Relaxed structures from a DFT study of interstitial Ti in Si3N4 (P63/m)

They can include metastable forms and reference structures, such as a clean host or a free molecule. Learned potentials proposed many of the starting structures, and made any amorphous part.

A periodic cell (N48Si36Ti, charge +3, atomic moments summing to 0.9 μB), relaxed in r2SCAN:
85
Lattice="3.8028 -6.5866 5.8122 -7.6055 0 5.8122 -3.8028 -6.5866 -5.8122" pbc="T T T"
Ti -3.885 -6.686 -3.912
N -2.847 -8.667 -2.204
N -6.084 -6.38 -2.208
N -2.414 -4.596 -2.169
N -1.025 -10.949 -0.741
Si -3.602 -9.259 -0.706
N -5.187 -8.569 -0.718
N -8.981 -6.794 -0.741
N -1.413 -6.765 -0.717
Si -6.214 -5.421 -0.71
Si -1.574 -5.037 -0.701
N -4.816 -4.41 -0.719
N -1.404 -1.987 -0.745
Si -0.222 -10.443 0.696
N -7.606 -8.781 0.737
N -2.772 -8.768 0.728
N 0 -8.761 0.731
Si -6.013 -8.101 0.736
Si -8.935 -7.729 0.702
Si -1.387 -7.722 0.734
N -6.219 -6.382 0.728
N -2.412 -4.569 0.742
Si -4.017 -3.914 0.737
N -3.827 -2.191 0.731
Si -2.259 -1.565 0.68
Si -2.501 -11.979 2.189
Si -5.419 -11.644 2.173
N -0.946 -11.116 2.177
N -3.827 -10.946 2.177
Si -3.603 -9.221 2.184
N -5.185 -8.541 2.183
N -9.165 -6.757 2.181
N -1.427 -6.792 2.186
Si 1.404 -5.46 2.174
Si -6.2 -5.43 2.183
Si -1.614 -5.085 2.189
Si -9.146 -4.983 2.203
N -7.573 -4.37 2.173
N -4.81 -4.414 2.185
N 0.001 -4.44 2.184
Si 0.25 -2.787 2.188
Si -7.386 -2.647 2.173
N -1.305 -1.88 2.161
N -6.25 -11.206 3.63
Si -7.818 -10.476 3.613
N -7.617 -8.758 3.615
N -2.78 -8.773 3.634
N -0.015 -8.778 3.615
Si -6.016 -8.091 3.635
Si 1.58 -8.115 3.607
Si -1.393 -7.735 3.636
N -6.22 -6.37 3.635
N 1.442 -6.389 3.634
N -2.41 -4.581 3.638
Si -4.011 -3.916 3.636
N -3.8 -2.195 3.612
N -6.593 -2.139 3.632
Si -5.179 -1.149 3.614
Si -0.196 -10.477 3.665
Si -8.975 -7.721 3.663
Si -2.232 -1.541 3.663
Si -5.397 -11.667 5.065
N -3.811 -10.985 5.082
Si -3.597 -9.26 5.082
N -5.195 -8.585 5.079
N -1.384 -6.781 5.084
Si -6.219 -5.419 5.086
Si 1.415 -5.418 5.062
Si -1.584 -5.06 5.085
N -7.588 -4.357 5.113
N -4.83 -4.384 5.085
N 0.023 -4.396 5.095
Si -7.416 -2.644 5.064
N -2.792 -8.744 6.533
Si -6.002 -8.097 6.528
Si -1.402 -7.724 6.532
N -6.175 -6.381 6.53
N -2.433 -4.613 6.534
Si -4.012 -3.916 6.532
N -6.309 -11.327 6.557
N 1.584 -6.383 6.569
N -6.674 -2.011 6.573
N -5.194 -8.594 7.979
N -1.364 -6.773 7.985
N -4.857 -4.363 7.983

A periodic cell (N48Si36Ti, charge +3, atomic moments summing to 0.9 μB), relaxed in r2SCAN:
85
Lattice="3.8028 -6.5866 5.8122 -7.6055 0 5.8122 -3.8028 -6.5866 -5.8122" pbc="T T T"
N -2.772 -8.786 -2.174
N -6.223 -6.383 -2.175
N -2.413 -4.594 -2.173
N -1.024 -10.989 -0.713
Si -3.593 -9.267 -0.722
N -5.188 -8.589 -0.723
N -9.001 -6.794 -0.711
N -1.38 -6.788 -0.721
Si -6.227 -5.432 -0.723
Si -1.588 -5.067 -0.722
N -4.841 -4.392 -0.721
N -1.383 -1.983 -0.713
Si -0.213 -10.502 0.742
N -7.601 -8.778 0.743
N -2.785 -8.751 0.727
N -0.009 -8.783 0.743
Si -6.001 -8.107 0.726
Si -8.986 -7.741 0.744
Si -1.39 -7.733 0.727
N -6.185 -6.39 0.726
N -2.438 -4.625 0.728
Si -4.018 -3.927 0.727
N -3.801 -2.206 0.743
Si -2.21 -1.524 0.742
Si -2.388 -12.027 2.188
Si -5.32 -11.576 2.185
N -3.759 -10.96 2.186
N -1.004 -11.005 2.19
Si -3.576 -9.234 2.181
N -5.192 -8.606 2.18
N -9.026 -6.803 2.191
N -1.363 -6.783 2.181
Si -6.208 -5.463 2.18
Si 1.281 -5.409 2.184
Si -9.219 -5.095 2.189
Si -1.623 -5.069 2.182
N -7.61 -4.439 2.185
N -4.855 -4.379 2.18
N -0.036 -4.367 2.185
Si -7.366 -2.779 2.185
Si 0.199 -2.645 2.189
N -1.378 -1.959 2.189
N -6.286 -11.305 3.611
Si -0.21 -10.511 3.644
N -7.611 -8.783 3.624
N 0 -8.79 3.624
N -2.789 -8.735 3.641
Si -6.016 -8.114 3.623
Si -8.996 -7.739 3.645
Si -1.376 -7.742 3.624
N -6.17 -6.394 3.64
N 1.521 -6.382 3.611
N -2.451 -4.637 3.641
Si -4.017 -3.911 3.623
N -3.799 -2.195 3.623
N -6.647 -2.076 3.61
Si -2.203 -1.517 3.643
Si -7.83 -10.469 3.667
Si 1.568 -8.135 3.668
Si -5.148 -1.162 3.669
Si -5.39 -11.664 5.112
N -3.807 -10.963 5.093
Si -3.612 -9.246 5.072
N -5.205 -8.585 5.081
N -1.373 -6.804 5.081
Si -6.202 -5.425 5.071
Si 1.387 -5.427 5.11
Si -1.595 -5.093 5.073
N -7.589 -4.395 5.091
N -4.831 -4.377 5.081
N -0.011 -4.405 5.092
Si -7.405 -2.674 5.111
N -6.225 -11.184 6.547
Si -6.044 -8.137 6.513
Si -1.34 -7.754 6.514
N 1.39 -6.389 6.546
Si -4.024 -3.874 6.514
N -6.573 -2.19 6.547
N -2.852 -8.647 6.572
N -6.066 -6.382 6.569
N -2.492 -4.732 6.571
N -5.104 -8.461 7.996
N -1.531 -6.777 7.996
Ti -3.794 -6.598 7.972
N -4.774 -4.527 7.995

A periodic cell (N96Si72Ti, charge +2, atomic moments summing to 1.7 μB), relaxed in r2SCAN:
169
Lattice="0 13.1731 0 11.4083 6.5866 0 -3.8028 6.5866 -11.6244" pbc="T T T"
N -2.431 8.55 -10.894
N 1.016 11 -10.909
N 3.803 10.974 -10.902
Si -2.214 11.656 -10.9
Si 5.387 11.654 -10.877
Si 2.422 12.014 -10.9
N -2.39 13.381 -10.909
N 5.22 13.38 -10.894
N 1.375 15.14 -10.909
Si -0.206 15.851 -10.9
Si 7.399 15.855 -10.877
N -2.788 17.591 -10.895
N 0.004 17.567 -10.902
N 4.824 17.577 -10.899
N 7.602 17.567 -10.902
Si 1.597 18.244 -10.896
Si -1.377 18.599 -10.877
Si 6.22 18.608 -10.896
N 1.402 19.967 -10.899
N 5.183 21.736 -10.899
Si 3.593 22.429 -10.895
Si 0.208 10.5 -9.454
N -1.378 11.202 -9.451
N 2.397 12.965 -9.451
Si -2.418 14.33 -9.454
Si 2.211 14.69 -9.454
N -1.017 15.353 -9.451
N -1.41 6.379 -9.436
Si -1.588 8.104 -9.435
N 0 8.784 -9.45
N 2.785 8.763 -9.445
N 6.229 11.206 -9.436
Si 5.185 14.333 -9.435
N 6.59 15.35 -9.436
N 3.802 15.368 -9.45
Si 4.013 17.086 -9.443
N 2.429 17.79 -9.446
N 6.196 19.555 -9.446
Si 1.382 20.916 -9.443
Si 6.014 21.279 -9.443
N 7.607 21.955 -9.45
Si 7.812 23.67 -9.435
Si -1.384 5.43 -7.982
N -2.424 8.559 -7.986
Si 3.593 9.262 -7.994
N 1.016 10.998 -8.001
N 3.804 10.979 -7.987
Si -2.214 11.657 -8.002
Si 5.395 11.657 -7.982
Si 2.421 12.014 -8.002
N -2.392 13.382 -8
N 5.209 13.382 -7.986
N 1.377 15.141 -8
Si -0.206 15.85 -8.002
Si 7.398 15.847 -7.982
N -0.001 17.565 -7.987
N 4.822 17.585 -7.991
N 7.607 17.563 -7.987
Si 1.592 18.241 -7.994
Si 6.224 18.605 -7.994
N 1.41 19.966 -7.991
N 5.178 21.73 -7.991
N 8.624 24.167 -7.986
Si 0.207 10.492 -6.559
Si 2.219 14.693 -6.559
Si 8.983 20.922 -6.559
N -1.413 6.379 -6.528
Si 1.387 7.739 -6.541
Si -1.588 8.105 -6.537
N 0.004 8.781 -6.534
N 2.782 8.77 -6.537
Si 7.813 10.497 -6.537
N -1.371 11.211 -6.542
N 6.231 11.207 -6.528
N 2.386 12.967 -6.542
Si 5.184 14.333 -6.537
N -1.014 15.343 -6.542
N 6.591 15.347 -6.528
N 3.803 15.373 -6.534
Si 4.013 17.091 -6.541
N 2.423 17.784 -6.538
N 6.204 19.553 -6.538
Si 6.009 21.277 -6.541
N 7.602 21.953 -6.535
N -0.008 4.383 -5.068
Si 1.59 5.062 -5.09
Si -1.388 5.43 -5.082
N 1.414 6.785 -5.085
N 5.17 8.558 -5.085
Si 3.589 9.266 -5.09
N 1.012 11.001 -5.093
N 3.8 10.989 -5.068
N 8.632 10.979 -5.08
Si 5.397 11.661 -5.082
Si 2.421 12.011 -5.108
N 5.192 13.382 -5.08
N 1.376 15.136 -5.093
N 8.993 15.16 -5.08
Si 7.401 15.843 -5.082
Si -0.203 15.852 -5.108
N 4.826 17.592 -5.086
N 7.617 17.562 -5.068
Si 9.191 18.245 -5.108
Si 6.23 18.606 -5.09
N 9.021 19.971 -5.093
Si 0.231 10.443 -3.657
Si 2.25 14.739 -3.657
Si 8.929 20.926 -3.657
N 2.419 4.593 -3.633
N 6.222 6.385 -3.633
Si 1.392 7.728 -3.637
Si 5.997 8.105 -3.637
N -0.001 8.764 -3.626
N 2.769 8.783 -3.633
N 7.59 8.793 -3.626
Si 7.812 10.514 -3.631
N 6.236 11.214 -3.63
N 2.275 12.975 -3.62
N 9.988 12.967 -3.63
Si 5.199 14.324 -3.631
Si 9.805 14.682 -3.631
N -0.965 15.243 -3.62
N 6.594 15.339 -3.63
N 3.82 15.377 -3.626
Si 4.021 17.101 -3.637
N 10.099 17.889 -3.62
Ti 0.001 13.175 -2.906
Si -0.231 2.731 -2.155
N 0.002 4.411 -2.186
Si 1.603 5.078 -2.182
Si 6.21 5.436 -2.182
N 1.421 6.793 -2.182
N 5.173 8.547 -2.182
Si 3.597 9.246 -2.182
N 3.819 10.967 -2.186
N 8.64 10.978 -2.179
N 0.966 11.104 -2.192
Si 5.412 11.656 -2.176
Si 2.481 12.008 -2.155
Si 10.017 12.033 -2.176
N 5.187 13.376 -2.179
N 1.31 15.045 -2.192
N 8.99 15.167 -2.179
Si 7.388 15.832 -2.175
N 4.816 17.595 -2.183
N 7.589 17.556 -2.186
Si 9.159 18.195 -2.155
N 9.134 19.959 -2.192
Si 4.009 3.918 -0.73
N 2.416 4.601 -0.733
N 6.217 6.378 -0.733
Si 1.389 7.744 -0.73
Si 8.988 7.75 -0.704
Si 6.012 8.1 -0.73
N 0.009 8.791 -0.744
N 2.777 8.782 -0.732
N 7.609 8.771 -0.744
N 10.397 8.76 -0.719
Si 0.204 10.496 -0.704
Si 7.82 10.494 -0.723
N 6.239 11.203 -0.727
N 2.388 12.963 -0.719
N 9.996 12.975 -0.727
Si 5.178 14.328 -0.722
Si 2.218 14.689 -0.704
Si 9.819 14.699 -0.722
N 6.583 15.342 -0.727
N 3.792 15.372 -0.744
N 10.033 17.797 -0.719

A periodic cell (N96Si72Ti, atomic moments summing to 1.5 μB), relaxed in r2SCAN:
169
Lattice="0 13.1731 0 11.4083 6.5866 0 -3.8028 6.5866 -11.6244" pbc="T T T"
N -2.435 8.545 -10.873
N 1.012 11.003 -10.909
N 3.793 10.972 -10.884
Si 5.383 11.641 -10.872
Si -2.208 11.659 -10.908
Si 2.419 12.013 -10.904
N -2.386 13.383 -10.908
N 5.223 13.374 -10.887
N 1.374 15.133 -10.912
Si -0.205 15.847 -10.904
Si 7.397 15.858 -10.877
N -2.782 17.589 -10.883
N 0.008 17.561 -10.892
N 4.82 17.588 -10.897
N 7.61 17.572 -10.895
Si 1.597 18.244 -10.895
Si -1.372 18.601 -10.878
Si 6.223 18.606 -10.896
N 1.416 19.969 -10.896
N 5.171 21.718 -10.894
Si 3.591 22.43 -10.895
Si 0.207 10.498 -9.458
N -1.375 11.206 -9.459
N 2.393 12.965 -9.456
Si -2.421 14.334 -9.457
Si 2.214 14.689 -9.461
N -1.017 15.349 -9.456
N 3.806 15.366 -9.453
N -1.405 6.377 -9.427
Si -1.592 8.1 -9.426
N -0.003 8.781 -9.445
N 2.782 8.763 -9.442
N 6.227 11.203 -9.42
Si 5.189 14.327 -9.435
N 6.588 15.352 -9.428
Si 4.014 17.084 -9.445
N 2.43 17.789 -9.444
N 6.2 19.554 -9.444
Si 1.381 20.916 -9.443
Si 6.013 21.277 -9.444
N 7.604 21.958 -9.45
Si 7.812 23.676 -9.433
Si -1.381 5.426 -7.979
N -2.428 8.555 -7.977
Si 3.592 9.262 -7.992
N 1.017 10.994 -8.009
N 3.8 10.98 -7.983
Si -2.21 11.66 -8.01
Si 5.391 11.658 -7.976
Si 2.416 12.019 -8.002
N -2.398 13.383 -8.009
N 5.213 13.381 -7.981
N 1.379 15.143 -8.016
Si -0.206 15.844 -8.004
Si 7.399 15.849 -7.979
N 0.002 17.561 -7.987
N 4.824 17.584 -7.995
N 7.609 17.565 -7.991
Si 1.593 18.242 -7.993
Si 6.225 18.603 -7.993
N 1.406 19.966 -7.993
N 5.176 21.731 -7.992
N 8.623 24.17 -7.981
Si 0.209 10.489 -6.56
N -1.367 11.215 -6.563
Si 2.223 14.705 -6.564
N -1.021 15.344 -6.554
N 3.813 15.374 -6.552
Si 8.977 20.919 -6.558
N -1.417 6.377 -6.528
Si 1.383 7.74 -6.54
Si -1.594 8.101 -6.529
N -0.004 8.775 -6.542
N 2.786 8.759 -6.54
Si 7.811 10.499 -6.532
N 6.232 11.213 -6.524
N 2.383 12.973 -6.549
Si 5.187 14.333 -6.532
N 6.594 15.344 -6.528
Si 4.015 17.09 -6.542
N 2.435 17.801 -6.543
N 6.19 19.551 -6.54
Si 6.008 21.276 -6.541
N 7.597 21.958 -6.545
N -0.006 4.394 -5.086
Si 1.59 5.063 -5.091
Si -1.385 5.429 -5.079
N 1.41 6.791 -5.087
N 5.174 8.555 -5.087
Si 3.591 9.266 -5.089
N 1.047 10.951 -5.118
N 3.808 10.984 -5.084
N 8.624 10.991 -5.078
Si 5.395 11.663 -5.077
Si 2.417 12.009 -5.106
N 5.203 13.386 -5.076
N 8.981 15.142 -5.074
N 1.401 15.21 -5.14
Si -0.2 15.849 -5.111
Si 7.395 15.845 -5.076
N 4.822 17.579 -5.084
N 7.611 17.559 -5.088
Si 9.197 18.246 -5.115
Si 6.227 18.599 -5.088
N 8.975 19.968 -5.11
Si 0.228 10.481 -3.664
Si 2.145 14.686 -3.659
N 10.07 17.835 -3.665
Si 8.974 20.916 -3.653
N 2.425 4.616 -3.635
N 6.209 6.378 -3.636
Si 1.386 7.739 -3.636
Si 6.013 8.101 -3.639
N 0 8.775 -3.631
N 2.781 8.77 -3.633
N 7.602 8.788 -3.64
Si 7.809 10.504 -3.629
N 6.229 11.21 -3.625
N 2.333 12.942 -3.635
N 9.995 12.966 -3.628
Si 5.166 14.339 -3.625
Si 9.815 14.687 -3.625
N -0.979 15.305 -3.638
N 3.766 15.357 -3.628
N 6.576 15.357 -3.624
Si 4.006 17.073 -3.635
Ti 0 13.173 -2.906
N -0.001 4.399 -2.181
Si 1.593 5.073 -2.187
Si 6.242 5.421 -2.187
N 1.413 6.794 -2.184
N 5.179 8.55 -2.187
Si 3.6 9.256 -2.183
N 0.979 11.041 -2.174
N 3.807 10.973 -2.172
N 8.627 10.99 -2.179
Si 5.396 11.66 -2.173
Si 2.435 12.017 -2.159
Si 10.022 12.021 -2.176
N 5.199 13.382 -2.176
N 8.983 15.144 -2.177
Si 7.402 15.86 -2.177
N 4.832 17.576 -2.188
N 7.643 17.576 -2.184
Si 9.263 18.247 -2.153
N 9.076 19.991 -2.177
Si -0.228 2.692 -2.148
N 1.338 15.098 -2.147
Si 4.014 3.915 -0.737
N 2.427 4.617 -0.738
N 6.206 6.374 -0.736
Si 1.386 7.744 -0.734
Si 8.992 7.751 -0.706
Si 6.014 8.096 -0.736
N 0.007 8.78 -0.726
N 2.785 8.769 -0.734
N 7.601 8.776 -0.728
N 10.362 8.809 -0.694
Si 0.2 10.498 -0.701
Si 7.817 10.494 -0.723
N 6.235 11.205 -0.726
N 2.433 12.965 -0.702
N 9.999 12.969 -0.726
Si 5.181 14.334 -0.724
Si 2.211 14.687 -0.697
Si 9.819 14.696 -0.721
N 3.797 15.374 -0.724
N 6.587 15.354 -0.728
N 10.007 17.724 -0.672

A periodic cell (N96Si72Ti, charge -1, atomic moments summing to 0.7 μB), relaxed in r2SCAN:
169
Lattice="0 13.1731 0 11.4083 6.5866 0 -3.8028 6.5866 -11.6244" pbc="T T T"
N -2.435 8.555 -10.868
N 1.011 11.004 -10.913
N 3.791 10.973 -10.885
Si 5.383 11.644 -10.87
Si -2.211 11.659 -10.911
Si 2.417 12.016 -10.911
N -2.384 13.383 -10.913
N 5.217 13.374 -10.868
N 1.374 15.134 -10.913
Si -0.206 15.845 -10.911
Si 7.392 15.863 -10.869
N -2.782 17.591 -10.868
N 0.011 17.556 -10.884
N 4.811 17.599 -10.894
N 7.607 17.577 -10.884
Si 1.596 18.242 -10.895
Si -1.366 18.6 -10.869
Si 6.221 18.607 -10.896
N 1.428 19.967 -10.893
N 5.17 21.714 -10.894
Si 3.592 22.43 -10.895
Si 0.206 10.496 -9.464
N -1.374 11.205 -9.464
N 2.391 12.967 -9.464
Si -2.421 14.334 -9.464
Si 2.216 14.69 -9.464
N -1.016 15.347 -9.464
N -1.404 6.378 -9.415
Si -1.595 8.1 -9.425
N -0.002 8.778 -9.448
N 2.783 8.763 -9.442
N 6.225 11.2 -9.415
Si 5.191 14.329 -9.425
N 3.807 15.369 -9.448
N 6.587 15.355 -9.415
Si 4.012 17.086 -9.445
N 2.428 17.788 -9.442
N 6.197 19.555 -9.442
Si 1.383 20.915 -9.444
Si 6.013 21.278 -9.444
N 7.603 21.959 -9.449
Si 7.812 23.677 -9.425
Si -1.381 5.426 -7.972
N -2.428 8.555 -7.973
Si 3.593 9.26 -7.992
N 1.018 10.991 -8.021
N 3.798 10.978 -7.988
Si -2.208 11.66 -8.012
Si 5.389 11.656 -7.972
Si 2.415 12.018 -8.012
N -2.398 13.382 -8.021
N 5.214 13.38 -7.973
N 1.381 15.146 -8.021
Si -0.207 15.842 -8.011
Si 7.4 15.851 -7.972
N 0.002 17.56 -7.988
N 4.823 17.584 -7.995
N 7.608 17.568 -7.988
Si 1.592 18.241 -7.992
Si 6.223 18.605 -7.992
N 1.409 19.964 -7.994
N 5.177 21.732 -7.995
N 8.622 24.173 -7.973
N -0.002 8.769 -6.552
Si 0.213 10.483 -6.567
N -1.368 11.205 -6.568
N 2.388 12.973 -6.569
Si 2.223 14.703 -6.567
N -1.021 15.342 -6.568
N 3.815 15.373 -6.552
Si 8.972 20.92 -6.567
N 7.595 21.963 -6.552
N -1.419 6.377 -6.524
Si 1.385 7.739 -6.541
Si -1.592 8.101 -6.526
N 2.794 8.748 -6.543
Si 7.812 10.501 -6.526
N 6.232 11.213 -6.524
Si 5.188 14.33 -6.525
N 6.595 15.342 -6.524
Si 4.014 17.089 -6.541
N 2.436 17.805 -6.543
N 6.178 19.553 -6.543
Si 6.01 21.278 -6.541
N -0.005 4.399 -5.097
Si 1.588 5.069 -5.09
Si -1.385 5.431 -5.073
N 1.409 6.797 -5.085
N 5.182 8.555 -5.086
Si 3.595 9.264 -5.09
N 1.066 10.933 -5.146
N 3.811 10.978 -5.097
N 8.621 10.997 -5.072
Si 5.396 11.657 -5.073
Si 2.418 12.009 -5.12
N 5.212 13.382 -5.071
N 8.983 15.141 -5.072
N 1.407 15.217 -5.146
Si 7.397 15.845 -5.072
Si -0.2 15.85 -5.12
N 4.817 17.581 -5.086
N 7.602 17.556 -5.097
Si 9.191 18.248 -5.12
Si 6.225 18.601 -5.09
N 8.935 19.957 -5.146
Si 0.229 10.555 -3.663
N 2.355 12.947 -3.665
Si 2.153 14.681 -3.663
N -0.981 15.327 -3.664
N 10.035 17.834 -3.664
Si 9.028 20.87 -3.663
N 2.423 4.619 -3.636
N 6.197 6.375 -3.637
Si 1.377 7.757 -3.637
Si 6.03 8.103 -3.638
N 0.006 8.81 -3.638
N 2.789 8.765 -3.636
N 7.628 8.763 -3.638
Si 7.813 10.481 -3.624
N 6.227 11.194 -3.622
N 10.008 12.969 -3.622
Si 5.17 14.339 -3.623
Si 9.833 14.699 -3.623
N 3.775 15.36 -3.637
N 6.581 15.356 -3.622
Si 4.003 17.074 -3.637
Ti 0 13.173 -2.906
N -0.006 4.363 -2.175
Si 1.575 5.061 -2.189
Si 6.238 5.42 -2.19
N 1.4 6.791 -2.19
N 5.182 8.566 -2.191
Si 3.595 9.279 -2.189
N 3.781 10.997 -2.175
N 8.619 10.995 -2.176
Si 5.379 11.657 -2.175
Si 10.031 12.003 -2.175
N 5.212 13.384 -2.175
N 8.985 15.141 -2.176
Si 7.406 15.859 -2.175
N 4.827 17.576 -2.191
N 7.633 17.573 -2.175
Si -0.229 2.618 -2.149
N 0.981 11.02 -2.148
Si 2.381 12.063 -2.15
N 1.373 15.099 -2.148
Si 9.255 18.252 -2.149
N 9.054 19.986 -2.147
Si 4.011 3.915 -0.74
N 2.425 4.619 -0.741
N 6.196 6.377 -0.741
Si 1.385 7.742 -0.74
Si 8.991 7.751 -0.692
Si 6.013 8.103 -0.74
N 0.005 8.774 -0.715
N 2.788 8.763 -0.74
N 7.597 8.781 -0.715
N 10.342 8.827 -0.666
Si 0.201 10.497 -0.692
Si 7.813 10.496 -0.723
N 6.226 11.205 -0.726
N 2.473 12.976 -0.666
N 9.999 12.963 -0.727
Si 5.184 14.332 -0.722
Si 2.217 14.685 -0.692
Si 9.82 14.691 -0.722
N 3.807 15.377 -0.715
N 6.591 15.352 -0.726
N 10.002 17.717 -0.666

A periodic cell (N96Si72Ti, charge +1, atomic moments summing to 2.2 μB), relaxed in r2SCAN:
169
Lattice="0 13.1731 0 11.4083 6.5866 0 -3.8028 6.5866 -11.6244" pbc="T T T"
N -2.433 8.549 -10.893
N 1.014 11 -10.906
N 3.799 10.974 -10.896
Si 5.387 11.65 -10.881
Si -2.212 11.658 -10.9
Si 2.419 12.015 -10.9
N -2.389 13.382 -10.906
N 5.222 13.378 -10.893
N 1.376 15.139 -10.906
Si -0.206 15.848 -10.899
Si 7.396 15.857 -10.881
N -2.787 17.593 -10.893
N 0.006 17.562 -10.896
N 4.822 17.584 -10.898
N 7.605 17.57 -10.896
Si 1.597 18.242 -10.896
Si -1.373 18.6 -10.881
Si 6.221 18.609 -10.896
N 1.41 19.966 -10.898
N 5.178 21.73 -10.898
Si 3.591 22.43 -10.895
Si 0.208 10.498 -9.453
N -1.376 11.204 -9.45
N 2.394 12.966 -9.45
Si -2.42 14.331 -9.452
Si 2.213 14.691 -9.453
N -1.407 6.379 -9.435
Si -1.591 8.103 -9.437
N -0.001 8.782 -9.449
N 2.783 8.762 -9.444
N 6.228 11.203 -9.435
Si 5.187 14.331 -9.437
N -1.017 15.35 -9.45
N 3.804 15.368 -9.449
N 6.589 15.352 -9.435
Si 4.014 17.086 -9.444
N 2.429 17.789 -9.444
N 6.196 19.555 -9.444
Si 1.382 20.915 -9.444
Si 6.013 21.279 -9.444
N 7.606 21.957 -9.449
Si 7.813 23.673 -9.438
Si -1.382 5.429 -7.984
N -2.426 8.557 -7.986
Si 3.592 9.261 -7.992
N 1.017 10.995 -8.001
N 3.802 10.979 -7.987
Si -2.211 11.658 -7.999
Si 5.393 11.656 -7.984
Si 2.419 12.016 -7.999
N -2.395 13.382 -8.001
N 5.212 13.381 -7.986
N 1.378 15.144 -8.001
Si -0.207 15.846 -7.999
Si 7.399 15.849 -7.984
N 0 17.563 -7.987
N 4.823 17.585 -7.992
N 7.608 17.565 -7.987
Si 1.593 18.24 -7.993
Si 6.224 18.605 -7.993
N 1.41 19.964 -7.992
N 5.177 21.731 -7.992
N 8.623 24.17 -7.987
Si 0.21 10.489 -6.555
Si 2.22 14.697 -6.555
Si 8.979 20.92 -6.555
N -1.413 6.378 -6.531
Si 1.386 7.738 -6.541
Si -1.59 8.102 -6.537
N 0.001 8.776 -6.54
N 2.785 8.763 -6.538
Si 7.812 10.499 -6.537
N -1.369 11.211 -6.543
N 6.23 11.208 -6.531
N 2.384 12.969 -6.543
Si 5.187 14.332 -6.537
N -1.015 15.34 -6.543
N 6.592 15.347 -6.531
N 3.808 15.373 -6.54
Si 4.015 17.09 -6.541
N 2.428 17.79 -6.539
N 6.197 19.554 -6.539
Si 6.009 21.278 -6.541
N 7.6 21.957 -6.54
N -0.006 4.386 -5.076
Si 1.59 5.062 -5.089
Si -1.386 5.429 -5.083
N 1.412 6.787 -5.085
N 5.172 8.558 -5.085
Si 3.589 9.266 -5.089
N 1.031 10.97 -5.1
N 3.801 10.987 -5.076
N 8.627 10.986 -5.082
Si 5.395 11.659 -5.082
Si 2.416 12.012 -5.103
N 5.201 13.382 -5.081
N 1.393 15.168 -5.1
N 8.989 15.152 -5.081
Si -0.202 15.846 -5.103
Si 7.4 15.845 -5.082
N 4.825 17.589 -5.086
N 7.614 17.562 -5.076
Si 9.195 18.249 -5.103
Si 6.23 18.606 -5.089
N 8.985 19.969 -5.1
Si 0.228 10.463 -3.655
Si 2.234 14.726 -3.655
Si 8.948 20.918 -3.655
N 2.423 4.605 -3.632
N 6.209 6.383 -3.633
Si 1.389 7.733 -3.635
Si 6.003 8.105 -3.636
N -0.001 8.769 -3.629
N 2.777 8.773 -3.632
N 7.595 8.79 -3.629
Si 7.812 10.509 -3.631
N 6.233 11.21 -3.631
N 2.316 12.97 -3.629
N 9.992 12.966 -3.631
Si 5.195 14.327 -3.631
Si 9.81 14.684 -3.631
N -0.981 15.28 -3.628
N 6.592 15.343 -3.631
N 3.815 15.374 -3.629
Si 4.018 17.096 -3.636
N 10.075 17.856 -3.628
Ti 0 13.173 -2.906
Si -0.227 2.711 -2.157
N 0.001 4.405 -2.183
Si 1.599 5.076 -2.181
Si 6.214 5.433 -2.182
N 1.417 6.794 -2.181
N 5.176 8.55 -2.181
Si 3.597 9.252 -2.181
N 3.814 10.971 -2.183
N 8.632 10.988 -2.18
N 0.982 11.067 -2.183
Si 5.406 11.655 -2.176
Si 2.461 12.015 -2.157
Si 10.02 12.027 -2.176
N 5.2 13.378 -2.179
N 1.334 15.077 -2.183
N 8.986 15.155 -2.179
Si 7.391 15.837 -2.176
N 4.817 17.59 -2.181
N 7.594 17.558 -2.183
Si 9.175 18.207 -2.157
N 9.094 19.963 -2.183
Si 4.009 3.915 -0.73
N 2.42 4.609 -0.731
N 6.208 6.378 -0.731
Si 1.386 7.745 -0.73
Si 8.993 7.748 -0.709
Si 6.014 8.101 -0.73
N 0.007 8.788 -0.736
N 2.782 8.774 -0.731
N 7.608 8.774 -0.736
N 10.378 8.791 -0.712
Si 0.203 10.501 -0.709
Si 7.819 10.494 -0.723
N 6.237 11.202 -0.727
N 2.424 12.964 -0.712
N 9.997 12.973 -0.727
Si 5.179 14.328 -0.723
Si 2.213 14.685 -0.709
Si 9.819 14.698 -0.723
N 6.584 15.345 -0.726
N 3.795 15.371 -0.736
N 10.016 17.765 -0.712
